Relaxed structures: NdMn2Si2

In NdMn2Si2, one Nd atom in 5 was replaced by Ca or La. All runs used one cell of 25 atoms, in which the atoms and the lattice relaxed.

Ca substituting for Nd in NdMn2Si2 (I4/mmm), 1 in 5, spin-polarized, relaxed in PBEsol (VASP):
{"group": "I4/m", "cell": {"a": 8.679, "c": 10.41}, "sites": [["Ca", "2a", 0, 0, 0], ["Mn", "4d", 0, 0.5, 0.25], ["Mn", "16i", 0.0993, 0.1988, 0.2495], ["Nd", "8h", 0.0993, 0.6991, 0.5], ["Si", "4e", 0, 0, 0.378], ["Si", "16i", 0.101, 0.6989, 0.1237]]}
